Relaxed structures from a DFT study of Ru on Ti's site in Pb2ZrTiO6 (R3m)

They can include metastable forms and reference structures, such as a clean host or a free molecule. Learned potentials proposed many of the starting structures, and made any amorphous part.

A periodic cell (O78Pb26RuTi12Zr13, charge +1, atomic moments summing to 2.8 μB), relaxed in r2SCAN:
130
Lattice="11.4679 -3.3105 4.7477 8.6009 1.6552 -9.4954 2.867 8.2762 9.4954" pbc="T T T"
O 9.941 2.43 -7.594
Ru 8.602 1.654 -6.345
O 7.195 0.84 -5.316
O 10.012 0.842 -5.319
O 12.898 0.82 -5.324
O 15.776 0.82 -5.308
O 8.606 3.278 -5.315
Pb 11.472 3.311 -4.775
Zr 11.475 -0.003 -3.866
Zr 17.195 0.005 -3.873
Zr 8.602 4.971 -3.863
O 12.98 -0.886 -2.872
O 15.681 -0.876 -2.876
O 5.729 1.752 -2.87
O 11.472 1.752 -2.868
O 17.203 1.751 -2.872
O 7.08 4.089 -2.87
O 10.123 4.089 -2.869
O 12.815 4.09 -2.868
O 18.726 -0.881 -2.841
Pb 8.605 1.653 -2.453
Pb 14.334 1.664 -2.429
Pb 11.471 6.62 -2.437
Ti 14.336 -1.651 -1.496
Ti 5.737 3.304 -1.5
Ti 11.466 3.308 -1.495
Ti 17.198 3.308 -1.495
O 2.838 0 -0.562
O 8.601 0.004 -0.573
O 14.338 -0.002 -0.568
O 4.289 2.477 -0.562
O 7.165 2.476 -0.57
O 10.029 2.483 -0.57
O 12.901 2.483 -0.566
O 15.769 2.477 -0.566
O 18.643 2.474 -0.573
O 11.468 4.973 -0.559
O 17.206 4.963 -0.567
O 10.05 7.468 -0.563
O 12.886 7.469 -0.563
Pb 5.745 -0.005 -0.032
Pb 11.468 0.006 -0.029
Pb 17.201 0.004 -0.028
Pb 8.601 4.957 -0.033
Pb 14.341 4.962 -0.032
Zr 2.88 1.657 0.873
Zr 8.602 1.653 0.881
Zr 14.333 1.655 0.884
Zr 11.467 6.611 0.872
Zr 17.215 6.612 0.876
O 11.467 -1.568 1.886
O 4.385 0.773 1.878
O 7.081 0.766 1.877
O 10.116 0.766 1.88
O 12.818 0.77 1.883
O 15.853 0.771 1.877
O 2.867 3.404 1.876
O 8.594 3.414 1.876
O 14.341 3.414 1.878
O 20.08 3.4 1.885
O 9.95 5.745 1.875
O 12.984 5.742 1.874
O 18.731 5.741 1.882
O 7.258 5.765 1.879
O 15.674 5.765 1.877
O 11.469 8.381 1.905
Pb 8.612 -1.651 2.313
Pb 14.336 -1.65 2.31
Pb 5.738 3.308 2.321
Pb 11.47 3.305 2.313
Pb 17.208 3.303 2.315
Pb 8.519 8.223 2.295
Pb 14.419 8.231 2.296
Ti 11.469 0 3.248
Ti 8.604 4.96 3.248
Ti 14.332 4.961 3.248
Ti 5.742 0.002 3.25
Ti 20.072 4.966 3.254
O 10.045 -0.855 4.184
O 12.889 -0.854 4.187
O 11.466 1.649 4.182
O 5.735 1.652 4.183
O 17.2 1.652 4.178
O 4.3 4.133 4.181
O 7.163 4.142 4.176
O 10.035 4.138 4.179
O 12.899 4.136 4.178
O 15.771 4.141 4.176
O 18.639 4.136 4.182
O 8.602 6.63 4.172
O 14.332 6.629 4.171
O 20.095 6.62 4.188
Pb 8.601 1.661 4.717
Pb 14.328 1.651 4.715
Pb 5.731 6.615 4.721
Pb 11.47 6.628 4.717
Pb 17.208 6.614 4.715
Zr 5.739 3.313 5.633
Zr 11.468 3.318 5.622
Zr 17.19 3.304 5.62
Zr 8.595 8.272 5.63
O 7.26 2.431 6.626
O 9.96 2.417 6.627
O 12.97 2.41 6.627
O 15.672 2.431 6.623
O 5.73 5.068 6.631
O 11.468 5.067 6.624
O 17.225 5.06 6.625
O 4.382 7.401 6.631
O 7.084 7.407 6.631
O 10.118 7.396 6.622
O 12.816 7.399 6.62
Pb 11.475 0.095 7.047
Pb 8.603 4.971 7.067
Pb 14.335 4.972 7.058
Ti 14.341 1.654 7.997
Ti 5.733 6.619 8.001
Ti 11.47 6.625 7.994
O 12.895 0.818 8.921
O 14.331 3.308 8.923
O 7.165 5.796 8.932
O 10.033 5.794 8.925
O 12.904 5.792 8.921
O 15.77 5.788 8.92
O 18.645 5.791 8.919
Pb 11.477 3.314 9.468
Zr 14.338 4.966 10.365
O 12.824 4.09 11.38
O 8.586 6.711 11.379
Pb 14.343 4.972 14.092

A periodic cell (O78Pb26RuTi12Zr13, charge +3, atomic moments summing to 0.9 μB), relaxed in r2SCAN:
130
Lattice="11.4679 -3.3105 4.7477 8.6009 1.6552 -9.4954 2.867 8.2762 9.4954" pbc="T T T"
O 9.826 2.523 -7.588
Ru 8.572 1.648 -6.356
O 9.976 0.934 -5.389
O 8.468 3.199 -5.364
O 12.891 0.743 -5.321
O 7.289 0.751 -5.32
O 15.782 0.878 -5.292
Pb 11.497 3.337 -4.756
Zr 17.176 0 -3.863
Zr 11.499 -0.029 -3.844
Zr 8.583 5.011 -3.844
O 15.597 -0.782 -2.87
O 11.521 1.742 -2.871
O 17.25 1.747 -2.874
O 5.816 1.751 -2.871
O 10.032 3.985 -2.879
O 7.004 4.179 -2.874
O 12.733 4.164 -2.885
O 12.891 -1.01 -2.84
O 18.643 -0.989 -2.769
Pb 8.59 1.65 -2.441
Pb 14.356 1.668 -2.437
Pb 11.457 6.632 -2.44
Ti 14.319 -1.646 -1.479
Ti 5.721 3.29 -1.499
Ti 11.433 3.299 -1.494
Ti 17.177 3.299 -1.484
O 8.482 0.005 -0.567
O 14.225 -0.01 -0.552
O 4.293 2.402 -0.565
O 10.052 2.407 -0.552
O 15.805 2.372 -0.558
O 18.672 2.513 -0.587
O 7.17 2.557 -0.551
O 12.92 2.566 -0.563
O 11.358 4.972 -0.557
O 10.068 7.542 -0.559
O 2.679 -0.006 -0.541
O 17.094 4.947 -0.544
O 12.911 7.391 -0.533
Pb 5.732 -0.016 -0.032
Pb 11.435 0.007 -0.029
Pb 17.137 0.022 -0.012
Pb 8.565 4.953 -0.036
Pb 14.281 4.975 -0.033
Zr 2.876 1.658 0.882
Zr 8.575 1.651 0.894
Zr 14.29 1.67 0.888
Zr 11.426 6.607 0.871
Zr 17.197 6.603 0.88
O 11.536 -1.58 1.9
O 4.316 0.712 1.897
O 10.034 0.665 1.888
O 15.776 0.679 1.853
O 7.006 0.84 1.896
O 12.746 0.853 1.903
O 2.939 3.404 1.874
O 8.653 3.405 1.897
O 14.44 3.43 1.882
O 20.153 3.407 1.893
O 12.873 5.633 1.881
O 7.178 5.683 1.884
O 18.635 5.655 1.908
O 9.87 5.817 1.877
O 15.558 5.918 1.888
O 11.53 8.409 1.939
Pb 8.623 -1.663 2.311
Pb 14.298 -1.617 2.297
Pb 5.727 3.278 2.32
Pb 11.43 3.349 2.301
Pb 17.181 3.278 2.315
Pb 8.426 8.192 2.272
Pb 14.485 8.177 2.276
Ti 5.727 -0.004 3.264
Ti 11.438 0.01 3.258
Ti 8.568 4.965 3.259
Ti 14.301 4.959 3.263
Ti 20.047 4.971 3.279
O 10.059 -0.951 4.19
O 12.885 -0.792 4.203
O 5.629 1.642 4.202
O 11.335 1.641 4.198
O 17.065 1.652 4.173
O 7.176 4.075 4.197
O 12.92 4.052 4.19
O 18.654 4.06 4.2
O 4.309 4.201 4.195
O 10.043 4.222 4.191
O 15.787 4.247 4.189
O 8.484 6.646 4.169
O 14.166 6.641 4.177
O 19.944 6.605 4.223
Pb 14.301 1.636 4.714
Pb 8.58 1.651 4.716
Pb 5.675 6.605 4.718
Pb 11.449 6.626 4.739
Pb 17.244 6.585 4.698
Zr 5.725 3.315 5.645
Zr 11.432 3.327 5.618
Zr 17.15 3.287 5.624
Zr 8.536 8.259 5.651
O 12.85 2.283 6.641
O 9.894 2.482 6.636
O 15.569 2.53 6.638
O 17.338 5.045 6.634
O 11.543 5.079 6.613
O 10.031 7.309 6.625
O 6.989 7.501 6.645
O 12.725 7.511 6.601
O 7.183 2.35 6.657
O 5.791 5.064 6.65
O 4.277 7.299 6.653
Pb 11.484 0.18 7.023
Pb 8.562 4.959 7.072
Pb 14.316 4.982 7.051
Ti 14.325 1.648 8.01
Ti 5.704 6.612 8.015
Ti 11.436 6.637 7.995
O 12.912 0.694 8.919
O 14.196 3.288 8.942
O 10.058 5.717 8.94
O 15.814 5.684 8.937
O 7.181 5.871 8.931
O 12.925 5.879 8.915
O 18.697 5.891 8.924
Pb 11.448 3.352 9.471
Zr 14.31 4.965 10.363
O 12.728 4.203 11.39
O 8.603 6.714 11.377
Pb 14.419 5.016 14.006

A periodic cell (O36Pb12RuTi5Zr6, charge -2), relaxed in r2SCAN:
60
Lattice="5.7339 -6.621 -4.7477 -2.867 8.2762 -4.7477 5.7339 6.621 4.7477" pbc="T T T"
O 4.252 2.504 -7.629
Pb 2.903 4.866 -7.127
Ru 2.865 1.652 -6.374
O 5.727 -1.668 -5.3
O 1.402 5.791 -5.287
O 4.303 5.82 -5.302
O 7.182 5.828 -5.321
O 4.391 0.813 -5.236
O 2.899 3.395 -5.221
Pb 2.815 -1.465 -4.828
Pb 5.531 3.188 -4.845
Pb 0.073 3.333 -4.788
Zr 5.699 -0.025 -3.871
Zr 8.572 4.922 -3.911
Zr 2.868 4.984 -3.875
O 7.256 -0.866 -2.865
O 5.781 1.746 -2.879
O 4.37 4.067 -2.851
O 8.598 6.63 -2.876
O 2.872 6.751 -2.876
O 1.499 9.042 -2.884
O 4.177 9.1 -2.897
O 7.165 9.083 -2.866
O 4.179 -0.87 -2.839
O 1.347 4.114 -2.844
O 7.065 4.103 -2.838
Pb 2.801 1.703 -2.469
Pb 8.509 1.634 -2.449
Pb -0.057 6.665 -2.401
Pb 5.863 6.682 -2.409
Ti 2.861 -1.658 -1.513
Ti 8.612 -1.661 -1.507
Ti -0.042 3.32 -1.521
Ti 5.729 3.336 -1.535
Ti 2.863 8.266 -1.521
O 2.795 0.004 -0.57
O 8.573 0.013 -0.576
O 4.295 2.447 -0.601
O 1.415 2.48 -0.582
O 7.138 2.462 -0.582
O 10.039 2.459 -0.571
O 1.468 7.414 -0.556
O 4.289 7.46 -0.569
O 2.861 9.927 -0.591
O 4.301 12.375 -0.558
O 5.689 4.934 -0.529
O 7.134 7.325 -0.48
Pb 0.021 -0.005 -0.045
Pb 5.761 0.037 -0.035
Pb 2.851 5 -0.032
Zr 2.878 1.675 0.838
Zr 8.6 1.697 0.844
Zr 5.72 6.643 0.864
O 2.852 3.434 1.863
O 8.543 3.43 1.883
O 7.193 5.715 1.919
O 4.174 5.779 1.878
O 5.77 8.376 1.893
O 4.383 10.678 1.86
Pb 5.793 3.303 2.299

A periodic cell (O78Pb26RuTi12Zr13, charge -2), relaxed in r2SCAN:
130
Lattice="11.4679 -3.3105 4.7477 8.6009 1.6552 -9.4954 2.867 8.2762 9.4954" pbc="T T T"
O 10.001 2.498 -7.601
Ru 8.599 1.661 -6.37
O 12.935 0.809 -5.285
O 15.772 0.841 -5.329
O 7.116 0.751 -5.208
O 10.11 0.809 -5.216
O 8.622 3.402 -5.214
Pb 11.287 3.213 -4.799
Zr 11.452 0 -3.853
Zr 17.181 0.022 -3.883
Zr 8.6 4.972 -3.858
O 15.659 -0.859 -2.863
O 17.19 1.783 -2.866
O 12.981 -0.896 -2.847
O 18.64 -0.84 -2.849
O 5.73 1.758 -2.833
O 11.479 1.753 -2.83
O 7.074 4.107 -2.836
O 10.119 4.103 -2.828
O 12.805 4.09 -2.839
Pb 8.58 1.665 -2.441
Pb 14.326 1.664 -2.421
Pb 11.466 6.613 -2.426
Ti 14.335 -1.649 -1.492
Ti 5.731 3.327 -1.493
Ti 11.47 3.306 -1.495
Ti 17.199 3.315 -1.5
O 2.847 0.006 -0.563
O 8.584 0.002 -0.565
O 14.321 0.011 -0.567
O 4.296 2.495 -0.565
O 7.17 2.492 -0.565
O 10.027 2.475 -0.565
O 15.753 2.493 -0.575
O 11.468 4.962 -0.555
O 17.176 4.981 -0.565
O 12.885 7.446 -0.566
O 10.03 7.454 -0.56
O 12.905 2.486 -0.547
O 18.617 2.524 -0.539
Pb 5.742 -0.01 -0.013
Pb 11.48 0.009 -0.02
Pb 17.306 -0.049 -0.027
Pb 14.342 4.95 -0.02
Pb 8.588 4.96 -0.009
Zr 14.356 1.646 0.88
Zr 2.879 1.68 0.868
Zr 8.6 1.654 0.876
Zr 11.466 6.602 0.87
Zr 17.185 6.625 0.891
O 11.471 -1.553 1.885
O 4.39 0.779 1.886
O 7.085 0.771 1.869
O 10.122 0.778 1.875
O 12.824 0.776 1.877
O 15.865 0.77 1.88
O 2.865 3.438 1.889
O 8.589 3.4 1.878
O 14.357 3.397 1.882
O 20.067 3.442 1.896
O 7.236 5.719 1.885
O 9.932 5.732 1.889
O 12.989 5.719 1.89
O 15.68 5.728 1.886
O 18.705 5.75 1.887
O 11.464 8.3 1.898
Pb 8.592 -1.65 2.316
Pb 14.333 -1.649 2.319
Pb 5.74 3.326 2.329
Pb 11.468 3.315 2.33
Pb 17.193 3.323 2.332
Pb 8.702 8.344 2.376
Pb 14.253 8.323 2.377
Ti 5.717 0.009 3.25
Ti 11.467 0.01 3.254
Ti 8.594 4.972 3.258
Ti 14.326 4.968 3.256
Ti 20.065 4.968 3.256
O 10.038 -0.831 4.176
O 12.902 -0.822 4.176
O 5.74 1.665 4.171
O 11.466 1.663 4.181
O 17.194 1.667 4.195
O 7.156 4.123 4.18
O 10.027 4.119 4.172
O 12.903 4.11 4.176
O 15.77 4.131 4.185
O 18.627 4.141 4.188
O 4.311 4.169 4.171
O 8.558 6.59 4.218
O 14.355 6.6 4.205
O 20.065 6.634 4.178
Pb 11.469 -3.307 4.742
Pb 8.587 1.693 4.728
Pb 14.325 1.697 4.736
Pb 5.736 6.613 4.732
Pb 17.181 6.636 4.737
Pb 11.437 6.799 4.707
Zr 5.688 3.295 5.627
Zr 11.459 3.341 5.639
Zr 17.208 3.328 5.642
Zr 8.593 8.286 5.64
O 7.231 2.447 6.621
O 9.922 2.472 6.627
O 12.988 2.465 6.628
O 15.676 2.463 6.628
O 5.708 5.06 6.624
O 17.188 5.072 6.641
O 4.363 7.398 6.643
O 7.043 7.395 6.642
O 11.454 5.068 6.652
O 10.091 7.376 6.67
O 12.802 7.394 6.662
Pb 11.475 -0.093 7.12
Pb 8.592 4.965 7.071
Pb 14.335 4.98 7.077
Ti 14.327 1.668 8.002
Ti 5.725 6.624 8.001
Ti 11.456 6.615 8.002
O 14.337 3.334 8.932
O 7.156 5.795 8.935
O 10.019 5.784 8.946
O 12.89 5.791 8.946
O 15.754 5.805 8.943
O 12.899 0.888 8.957
O 18.609 5.796 8.959
Pb 11.458 3.315 9.48
Zr 14.331 4.971 10.379
O 12.808 4.106 11.386
O 8.604 6.725 11.374

A periodic cell (O36Pb12RuTi5Zr6, charge -2), relaxed in r2SCAN:
60
Lattice="5.7339 -6.621 -4.7477 -2.867 8.2762 -4.7477 5.7339 6.621 4.7477" pbc="T T T"
O 4.261 2.547 -7.6
Pb 2.763 4.875 -7.145
Ru 2.861 1.672 -6.375
O 5.591 -1.67 -5.271
O 1.502 5.926 -5.29
O 7.262 5.917 -5.347
O 4.404 0.825 -5.216
O 2.787 3.413 -5.198
O 4.413 5.732 -5.242
Pb 2.975 -1.43 -4.829
Pb 0.037 3.305 -4.787
Pb 5.522 3.273 -4.823
Zr 5.787 0.001 -3.859
Zr 8.571 4.944 -3.911
Zr 2.835 4.992 -3.864
O 6.97 4.192 -2.875
O 8.663 6.639 -2.862
O 2.991 6.767 -2.855
O 1.495 9.007 -2.881
O 7.147 9.072 -2.876
O 4.173 9.175 -2.866
O 3.033 -3.17 -2.845
O 7.204 -1.003 -2.822
O 4.164 -0.736 -2.838
O 5.744 1.759 -2.85
O 4.281 4.007 -2.822
O 1.246 4.222 -2.831
Pb 3.081 1.663 -2.506
Pb 8.806 1.659 -2.492
Pb -0.142 6.692 -2.413
Pb 5.791 6.733 -2.406
Ti 2.839 -1.649 -1.5
Ti 8.579 -1.634 -1.495
Ti 0.04 3.33 -1.5
Ti 5.788 3.354 -1.527
Ti 2.861 8.268 -1.511
O 2.804 0.014 -0.553
O 4.36 2.401 -0.58
O 10.091 2.385 -0.571
O 7.198 2.591 -0.566
O 2.759 9.948 -0.594
O 8.559 0.013 -0.542
O 1.465 2.587 -0.542
O 5.572 4.96 -0.523
O 7.156 7.342 -0.456
O 1.502 7.37 -0.542
O 4.323 7.554 -0.547
O 4.402 12.316 -0.503
Pb 5.705 0.028 -0.033
Pb 11.402 0.013 -0.029
Pb 2.968 4.989 -0.028
Zr 2.858 1.669 0.827
Zr 8.572 1.728 0.848
Zr 5.799 6.628 0.876
O 3.075 3.427 1.876
O 4.139 5.908 1.88
O 5.734 8.388 1.909
O 4.281 10.608 1.898
O 7.177 5.652 1.966
Pb 5.644 3.272 2.276

A periodic cell (O78Pb26RuTi12Zr13, charge -2), relaxed in r2SCAN:
130
Lattice="11.4679 -3.3105 4.7477 8.6009 1.6552 -9.4954 2.867 8.2762 9.4954" pbc="T T T"
O 10.039 2.527 -7.601
Ru 8.639 1.678 -6.382
O 12.993 0.803 -5.296
O 7.155 0.762 -5.222
O 10.16 0.832 -5.228
O 8.596 3.422 -5.226
Pb 11.35 3.248 -4.803
Zr 11.499 0.02 -3.871
Zr 17.219 0.039 -3.896
Zr 8.634 4.983 -3.866
O 13.014 -0.909 -2.867
O 15.694 -0.816 -2.868
O 18.679 -0.837 -2.869
O 11.565 1.772 -2.851
O 17.298 1.796 -2.867
O 12.824 4.135 -2.868
O 5.8 1.77 -2.847
O 10.143 4.082 -2.85
O 7.087 4.166 -2.844
Pb 8.662 1.667 -2.444
Pb 14.361 1.682 -2.432
Pb 11.503 6.648 -2.44
Ti 14.375 -1.63 -1.505
Ti 5.78 3.336 -1.5
Ti 11.519 3.33 -1.506
Ti 17.238 3.328 -1.508
O 2.864 0.019 -0.57
O 8.596 0.022 -0.581
O 14.323 0.028 -0.579
O 4.364 2.468 -0.572
O 7.236 2.54 -0.579
O 10.09 2.463 -0.582
O 12.972 2.54 -0.564
O 15.816 2.481 -0.584
O 11.471 4.977 -0.563
O 17.179 5.003 -0.581
O 12.954 7.428 -0.576
O 10.105 7.513 -0.575
O 18.687 2.59 -0.55
Pb 17.375 -0.067 -0.044
Pb 5.777 0.008 -0.02
Pb 11.526 0.015 -0.029
Pb 8.629 4.968 -0.021
Pb 14.387 4.968 -0.026
Zr 2.914 1.693 0.861
Zr 8.646 1.665 0.867
Zr 14.404 1.656 0.875
Zr 11.507 6.618 0.863
O 11.551 -1.534 1.872
O 4.417 0.757 1.873
O 7.114 0.822 1.863
O 10.149 0.763 1.869
O 12.843 0.828 1.866
O 15.879 0.752 1.884
O 8.681 3.418 1.863
O 14.44 3.413 1.868
O 2.959 3.451 1.879
O 20.17 3.458 1.885
O 7.26 5.699 1.88
O 13.013 5.706 1.884
O 18.731 5.724 1.876
O 9.952 5.79 1.881
O 15.705 5.778 1.877
O 11.547 8.319 1.884
Pb 8.654 -1.637 2.305
Pb 14.417 -1.637 2.311
Pb 5.764 3.332 2.315
Pb 11.515 3.33 2.322
Pb 17.232 3.324 2.321
Pb 8.721 8.359 2.374
Pb 14.273 8.357 2.353
Ti 5.761 0.02 3.24
Ti 8.641 4.986 3.248
Ti 14.375 4.99 3.244
Ti 20.104 4.98 3.243
Ti 11.518 0.026 3.251
O 7.235 -0.764 4.16
O 10.103 -0.847 4.165
O 12.962 -0.783 4.173
O 5.74 1.681 4.156
O 11.482 1.677 4.176
O 17.201 1.677 4.189
O 7.227 4.096 4.171
O 12.97 4.095 4.167
O 18.696 4.123 4.181
O 4.374 4.211 4.159
O 10.092 4.163 4.161
O 15.838 4.175 4.17
O 8.564 6.605 4.208
O 14.376 6.612 4.198
O 20.084 6.65 4.169
Pb 11.493 -3.292 4.723
Pb 8.634 1.718 4.72
Pb 14.376 1.712 4.727
Pb 5.79 6.631 4.719
Pb 17.215 6.65 4.722
Pb 11.503 6.819 4.695
Zr 5.737 3.314 5.616
Zr 17.254 3.341 5.633
Zr 11.508 3.358 5.63
Zr 8.646 8.292 5.629
O 7.252 2.417 6.609
O 13.013 2.439 6.62
O 9.944 2.535 6.613
O 15.694 2.524 6.614
O 5.815 5.076 6.61
O 11.55 5.09 6.635
O 17.276 5.09 6.625
O 4.382 7.363 6.637
O 7.063 7.461 6.629
O 12.827 7.454 6.646
O 10.12 7.359 6.652
Pb 11.473 -0.091 7.107
Pb 8.641 4.972 7.062
Pb 14.382 4.972 7.063
Ti 14.359 1.671 7.992
Ti 5.777 6.642 7.995
Ti 11.504 6.624 7.991
O 14.34 3.345 8.919
O 7.225 5.845 8.928
O 10.09 5.766 8.939
O 12.953 5.841 8.936
O 15.812 5.793 8.927
O 18.661 5.837 8.948
O 12.967 0.86 8.951
Pb 11.506 3.327 9.465
Zr 8.628 4.987 10.381
Zr 14.382 4.986 10.37
O 12.833 4.159 11.373
O 8.693 6.739 11.369

A periodic cell (O78Pb26RuTi12Zr13, atomic moments summing to 1.9 μB), relaxed in r2SCAN:
130
Lattice="11.4679 -3.3105 4.7477 8.6009 1.6552 -9.4954 2.867 8.2762 9.4954" pbc="T T T"
O 9.919 2.432 -7.624
Ru 8.546 1.665 -6.362
O 9.906 0.825 -5.308
O 15.683 0.804 -5.308
O 7.015 0.911 -5.276
O 12.798 0.893 -5.331
O 8.553 3.375 -5.283
Pb 11.386 3.315 -4.787
Zr 11.42 0.013 -3.887
Zr 17.154 0.012 -3.881
Zr 8.543 4.968 -3.872
O 15.648 -0.892 -2.871
O 12.939 -0.819 -2.885
O 11.322 1.769 -2.879
O 17.093 1.77 -2.874
O 7.025 4.082 -2.854
O 12.765 4.054 -2.889
O 10.078 4.155 -2.852
O 18.673 -0.817 -2.821
O 5.593 1.768 -2.84
Pb 8.607 1.663 -2.46
Pb 14.322 1.676 -2.439
Pb 11.39 6.634 -2.444
Ti 14.279 -1.634 -1.498
Ti 5.684 3.324 -1.499
Ti 11.42 3.326 -1.504
Ti 17.151 3.328 -1.499
O 2.811 0.026 -0.58
O 8.577 0.024 -0.588
O 14.3 0.024 -0.577
O 4.213 2.541 -0.553
O 7.081 2.474 -0.551
O 9.956 2.531 -0.572
O 12.826 2.471 -0.577
O 15.68 2.542 -0.578
O 18.556 2.502 -0.558
O 11.454 4.989 -0.576
O 17.157 4.993 -0.571
O 9.965 7.437 -0.58
O 12.795 7.546 -0.564
Pb 5.691 0.017 -0.034
Pb 11.424 0.029 -0.036
Pb 17.236 -0.035 -0.046
Pb 8.519 4.968 -0.031
Pb 14.289 4.955 -0.037
Zr 2.824 1.681 0.869
Zr 8.544 1.664 0.869
Zr 14.298 1.657 0.876
Zr 11.41 6.613 0.869
Zr 17.161 6.629 0.874
O 11.357 -1.54 1.884
O 7.052 0.723 1.872
O 4.357 0.839 1.866
O 10.079 0.82 1.87
O 12.772 0.767 1.872
O 15.804 0.829 1.9
O 2.741 3.429 1.886
O 8.49 3.411 1.878
O 14.255 3.43 1.866
O 19.968 3.429 1.882
O 9.884 5.72 1.86
O 7.19 5.771 1.88
O 12.93 5.778 1.875
O 15.619 5.767 1.866
O 18.678 5.793 1.889
O 11.315 8.361 1.881
Pb 8.574 -1.637 2.312
Pb 14.314 -1.62 2.303
Pb 11.409 3.312 2.311
Pb 17.148 3.297 2.317
Pb 5.69 3.351 2.313
Pb 14.39 8.247 2.277
Pb 8.566 8.273 2.328
Ti 5.685 0.026 3.246
Ti 8.541 4.977 3.247
Ti 14.273 4.979 3.24
Ti 11.414 0.014 3.25
Ti 20.007 4.976 3.252
O 9.945 -0.781 4.174
O 12.817 -0.837 4.183
O 5.713 1.673 4.168
O 11.435 1.677 4.17
O 17.176 1.683 4.179
O 4.225 4.132 4.17
O 9.962 4.129 4.168
O 15.694 4.132 4.167
O 7.088 4.178 4.183
O 12.829 4.175 4.172
O 18.557 4.185 4.187
O 8.555 6.63 4.177
O 14.299 6.649 4.163
O 20.048 6.638 4.184
Pb 8.544 1.677 4.716
Pb 14.274 1.675 4.715
Pb 17.172 6.627 4.718
Pb 5.683 6.665 4.715
Pb 11.411 6.655 4.709
Zr 5.666 3.33 5.626
Zr 11.405 3.332 5.625
Zr 17.138 3.333 5.628
Zr 8.556 8.302 5.625
O 9.889 2.433 6.618
O 15.632 2.417 6.614
O 7.201 2.48 6.618
O 12.935 2.484 6.624
O 5.621 5.078 6.637
O 11.37 5.086 6.621
O 17.093 5.09 6.621
O 7.033 7.379 6.623
O 10.072 7.433 6.625
O 12.768 7.392 6.608
O 4.338 7.455 6.619
Pb 11.466 0.017 7.082
Pb 8.538 4.981 7.058
Pb 14.27 5.001 7.052
Ti 14.282 1.685 7.993
Ti 5.686 6.633 7.983
Ti 11.408 6.64 7.992
O 12.823 0.91 8.942
O 14.309 3.344 8.913
O 7.085 5.793 8.929
O 9.949 5.849 8.927
O 12.824 5.785 8.918
O 18.524 5.768 8.942
O 15.674 5.854 8.914
Pb 2.902 8.221 9.366
Pb 11.423 3.302 9.47
Zr 14.276 4.991 10.365
O 12.777 4.077 11.373
O 8.451 6.728 11.377

A periodic cell (O36Pb12RuTi5Zr6, charge +2, atomic moments summing to 1.8 μB), relaxed in r2SCAN:
60
Lattice="5.7339 -6.621 -4.7477 -2.867 8.2762 -4.7477 5.7339 6.621 4.7477" pbc="T T T"
O 4.178 2.515 -7.445
Ru 2.868 1.644 -6.316
O 5.628 -1.651 -5.274
O 4.224 0.916 -5.271
O 2.743 3.273 -5.25
O 1.496 5.864 -5.302
O 7.244 5.883 -5.273
O 4.382 5.713 -5.247
Pb 2.947 -1.668 -4.767
Pb 5.796 3.296 -4.767
Zr 2.877 4.927 -3.876
Zr 5.827 -0.02 -3.84
Zr 8.628 4.964 -3.849
O 3.023 -3.206 -2.866
O 4.236 -0.807 -2.858
O 7.044 4.165 -2.851
O 1.487 9.01 -2.857
O 7.24 -0.969 -2.805
O 5.77 1.763 -2.843
O 4.361 4.093 -2.8
O 1.261 4.241 -2.832
O 2.898 6.701 -2.841
O 8.668 6.738 -2.828
O 7.263 9.013 -2.792
O 4.182 9.113 -2.802
Pb 5.61 -3.239 -2.459
Pb 0.173 6.52 -2.467
Pb 5.635 6.451 -2.468
Pb 2.92 1.551 -2.446
Pb 8.694 1.727 -2.436
Ti 2.83 -1.67 -1.476
Ti 8.576 -1.677 -1.477
Ti 0.036 3.293 -1.466
Ti 5.746 3.27 -1.48
Ti 2.894 8.279 -1.471
O 1.433 7.402 -0.558
O 7.242 7.417 -0.592
O 2.865 0.007 -0.535
O 8.664 -0.029 -0.491
O 4.364 2.433 -0.497
O 10.109 2.388 -0.526
O 7.226 2.531 -0.529
O 1.496 2.576 -0.513
O 5.663 4.966 -0.532
O 4.323 7.498 -0.514
O 2.748 9.932 -0.526
O 4.379 12.35 -0.504
Pb 5.639 -0.03 -0.036
Pb 2.954 4.886 -0.046
Pb 5.746 9.923 -0.024
Zr 2.826 1.629 0.89
Zr 8.55 1.638 0.889
Zr 5.742 6.597 0.896
O 3.051 3.397 1.912
O 7.278 5.728 1.914
O 5.862 8.374 1.905
O 4.308 10.573 1.916
O 4.25 5.826 1.956
Pb 5.606 3.239 2.288
Pb 5.518 6.529 4.526
